Trigonal Co3PtNi2 from first principles

This crystal was modelled from Ru3PtNi2 (P3m1; itself made from Ru by substitution) by replacing Ru by Co.

We optimised the atoms and lattice with plane-wave PBEsol in VASP, keeping the symmetry. We then ran the hybrid HSE06 (our DFT code) on the result.

Computing times, on virtual CPUs of a shared AMD EPYC server
Method | k-points | One run
PBEsol (VASP) | 17×17×3 | not given
MS-PBEl (VASP) | 17×17×3 | not given
r2SCAN (our DFT code) | 17×17×3 | 3.3 min on 1 CPU
HSE06 (our DFT code) | 14×14×3 | 2.4 min on 12 CPUs
HISS (our DFT code) | 14×14×3 | 2.7 min on 12 CPUs
PBEsol+DMFT (w2dynamics) | 22×22×4 | not given
One run is the wall time to compute the 6-atom cell from scratch, at fixed geometry with those k-points, plus any analysis of its bands, orbitals and charges, which differs between methods. DMFT's k-points and times are for primitive cells, which can have fewer atoms, and one run covers its bands and all the iterations of its loop.

The anisotropy is the energy with the spins across an axis, as a mean over such directions, less that with them along it. Here that axis is the crystal's main axis of symmetry. It is the spin-orbit part alone, with no dipolar or shape energy, for a perfectly ordered crystal at 0 K, from the magnetic force theorem on a finer k-mesh than the one listed (in the first method, 29×29×5). In tests on 17 metals, PBEsol gave the measured sign for 16, but came within a factor of two for only 10. HSE06 tends to make a metal's bands too wide and its moments too large, so a GGA is often nearer to measurement. The spins were started parallel, and another order may lie lower.

The crystal is trigonal (P3m1). Its primitive cell in POSCAR format:
Co3PtNi2
1.0
2.5579 0 0
-1.279 2.2152 0
0 0 12.102
Ni Co Pt
2 3 1
Direct
0 0 0.2416
0.6667 0.3333 0.4031
0.6667 0.3333 0.0826
0.6667 0.3333 0.7647
0 0 0.9228
0 0 0.5851

Formation energy (eV/atom): PBEsol gives 0.049
Spin moment per atom (μB): PBEsol gives 1.09, HSE06 gives 1.31
Volume per atom (Å³): PBEsol gives 11.43
Magnetocrystalline anisotropy (positive for an easy axis), in meV/atom: PBEsol gives 0.174

It has no band gap in PBEsol, and the states at the Fermi level are mainly Ni d and Co d. It has none in HSE06 or HISS either. In our DFT code, PBEsol gives a magnetocrystalline anisotropy (positive for an easy axis) of 0.203 meV/atom. RPA@PBEsol in the program VASP has no result, as its orbitals don't keep the cell's spin state. Dynamical mean-field theory (PBEsol+DMFT in w2dynamics; U = 7.3 eV and J = 0.88 eV on Co d; U = 8.5 eV and J = 0.93 eV on Ni d) describes the paramagnet at 600 K. Such results depend on U and J. The paramagnet is a metal whose quasiparticles are damped, so its mass enhancement is rough. It has a mass enhancement of 2.4 and unscreened d moments of up to 1.1 μB.

At 0 K, the machine-learned potential SevenNet-l3i5 finds no imaginary vibration at the zone centre. In PBEsol it is unstable against its elements.